Relaxed structures: Sc3InAlN5

Films of Sc3InAlN5 with (110) faces were cut to different thicknesses. Each has the bulk's composition, and bare surfaces. The in-plane lattice was held at the bulk's, and all atoms relaxed.

The (110) surface of Sc3InAlN5 (I4mm), 4.4 Å film, relaxed in PBEsol (Quantum ESPRESSO):
20
Lattice="11.3258 -0.0002 0 -0.8731 4.361 0 0 0 15.2236" pbc="T T F"
N 1.724 2.613 6.437
In 2.147 0.43 6.477
Sc 6.64 1.329 6.517
Sc 10.776 2.158 6.525
N 6.239 3.517 6.546
N 4.463 0.894 6.575
N 8.7 1.742 6.56
Sc 3.986 3.066 6.555
N 10.231 4.316 6.57
Al 8.247 3.919 6.72
Al 8.684 1.739 8.504
N 4.026 3.074 8.649
Sc 4.423 0.886 8.669
N 6.675 1.337 8.678
N 10.667 2.136 8.654
In 1.71 2.61 8.747
Sc 6.204 3.51 8.706
N 8.263 3.922 8.664
Sc 10.34 4.338 8.699
N 2.16 0.433 8.787
